Relaxed structures: Y6AsSb5

In Y6AsSb5, a fraction x of the Sb atoms was replaced by Bi. Every composition used one cell of 12 atoms with 5 of these sites, and the atoms and the lattice relaxed.

Y6AsSb5 (C2/m), relaxed in PBEsol (GPAW):
{"group": "C2/m", "cell": {"a": 7.413, "b": 12.824, "c": 7.41, "beta": 109.48}, "sites": [["As", "2d", 0, 0.5, 0.5], ["Sb", "2a", 0, 0, 0], ["Sb", "4g", 0, 0.329, 0], ["Sb", "4h", 0, 0.1658, 0.5], ["Y", "4i", 0.2397, 0.5, 0.2531], ["Y", "8j", 0.2417, 0.3388, 0.7424]]}

Y6AsBi2Sb3 (C2), relaxed in PBEsol (GPAW):
{"group": "C2", "cell": {"a": 7.462, "b": 12.932, "c": 7.459, "beta": 109.61}, "sites": [["As", "2b", 0, 0.4993, 0.5], ["Bi", "2a", 0, 0.3287, 0], ["Bi", "2b", 0, 0.8342, 0.5], ["Sb", "2a", 0, 0.6723, 0], ["Sb", "2a", 0, 0.9987, 0], ["Sb", "2b", 0, 0.1668, 0.5], ["Y", "4c", 0.2396, 0.5037, 0.2528], ["Y", "4c", 0.2412, 0.3389, 0.7419], ["Y", "4c", 0.2416, 0.6573, 0.7423]]}

Y6AsBi3Sb2 (C2), relaxed in PBEsol (GPAW):
{"group": "C2", "cell": {"a": 7.495, "b": 12.947, "c": 7.484, "beta": 109.44}, "sites": [["As", "2b", 0, 0.5006, 0.5], ["Bi", "2a", 0, 0.0014, 0], ["Bi", "2a", 0, 0.6716, 0], ["Bi", "2b", 0, 0.1642, 0.5], ["Sb", "2a", 0, 0.3274, 0], ["Sb", "2b", 0, 0.8348, 0.5], ["Y", "4c", 0.2356, 0.4963, 0.254], ["Y", "4c", 0.2385, 0.663, 0.7394], ["Y", "4c", 0.239, 0.3408, 0.74]]}

Y6AsBi4Sb (C2), relaxed in PBEsol (GPAW):
{"group": "C2", "cell": {"a": 7.532, "b": 12.995, "c": 7.499, "beta": 109.44}, "sites": [["As", "2b", 0, 0.5009, 0.5], ["Bi", "2a", 0, 0.6732, 0], ["Bi", "2a", 0, 0.9997, 0], ["Bi", "2b", 0, 0.1638, 0.5], ["Bi", "2b", 0, 0.8348, 0.5], ["Sb", "2a", 0, 0.3276, 0], ["Y", "4c", 0.2327, 0.4982, 0.2517], ["Y", "4c", 0.2351, 0.3407, 0.7407], ["Y", "4c", 0.2414, 0.6611, 0.742]]}

Y6AsBi5 (C2/m), relaxed in PBEsol (GPAW):
{"group": "C2/m", "cell": {"a": 7.547, "b": 13.047, "c": 7.535, "beta": 109.5}, "sites": [["As", "2d", 0, 0.5, 0.5], ["Bi", "2a", 0, 0, 0], ["Bi", "4g", 0, 0.327, 0], ["Bi", "4h", 0, 0.1652, 0.5], ["Y", "4i", 0.2353, 0.5, 0.2537], ["Y", "8j", 0.2383, 0.3409, 0.7392]]}
